Relaxed structures: HfZr5N6

In HfZr5N6, every Zr atom was replaced by Ti, Ru or Ta. Each began in the structure of HfZr5N6, and the atoms and the lattice relaxed within its symmetry.

HfTi5N6 (P-6m2), relaxed in r2SCAN (VASP):
{"group": "P-6m2", "cell": {"a": 2.971, "c": 15.509}, "sites": [["Hf", "1a", 0, 0, 0], ["N", "2i", "2/3", "1/3", 0.0888], ["N", "2i", "2/3", "1/3", 0.2534], ["N", "2i", "2/3", "1/3", 0.4177], ["Ti", "1d", "1/3", "2/3", 0.5], ["Ti", "2g", 0, 0, 0.3359], ["Ti", "2h", "1/3", "2/3", 0.1718]]}

HfRu5N6 (P-6m2), unstable to distortion according to a learned potential, relaxed in PBEsol (VASP):
{"group": "P-6m2", "cell": {"a": 3.216, "c": 17.759}, "sites": [["Hf", "1a", 0, 0, 0], ["N", "2i", "2/3", "1/3", 0.0498], ["N", "2i", "2/3", "1/3", 0.2226], ["N", "2i", "2/3", "1/3", 0.3764], ["Ru", "1d", "1/3", "2/3", 0.5], ["Ru", "2g", 0, 0, 0.3868], ["Ru", "2h", "1/3", "2/3", 0.2538]]}

HfTa5N6 (P-6m2), relaxed in r2SCAN (VASP):
{"group": "P-6m2", "cell": {"a": 2.975, "c": 16.848}, "sites": [["Hf", "1a", 0, 0, 0], ["N", "2i", "2/3", "1/3", 0.086], ["N", "2i", "2/3", "1/3", 0.2498], ["N", "2i", "2/3", "1/3", 0.4164], ["Ta", "1d", "1/3", "2/3", 0.5], ["Ta", "2g", 0, 0, 0.333], ["Ta", "2h", "1/3", "2/3", 0.1658]]}

HfTi5N6 (P-6m2), held on the lattice of HfZr5N6, relaxed in r2SCAN (VASP):
{"group": "P-6m2", "cell": {"a": 3.177, "c": 16.438}, "sites": [["Hf", "1a", 0, 0, 0], ["N", "2i", "2/3", "1/3", 0.0857], ["N", "2i", "2/3", "1/3", 0.252], ["N", "2i", "2/3", "1/3", 0.4173], ["Ti", "1d", "1/3", "2/3", 0.5], ["Ti", "2g", 0, 0, 0.3356], ["Ti", "2h", "1/3", "2/3", 0.1713]]}

HfTi5N6 (P-6m2), held on the lattice of HfZr5N6, relaxed in PBEsol (VASP):
{"group": "P-6m2", "cell": {"a": 3.157, "c": 16.304}, "sites": [["Hf", "1a", 0, 0, 0], ["N", "2i", "2/3", "1/3", 0.0867], ["N", "2i", "2/3", "1/3", 0.2523], ["N", "2i", "2/3", "1/3", 0.4174], ["Ti", "1d", "1/3", "2/3", 0.5], ["Ti", "2g", 0, 0, 0.3357], ["Ti", "2h", "1/3", "2/3", 0.1715]]}
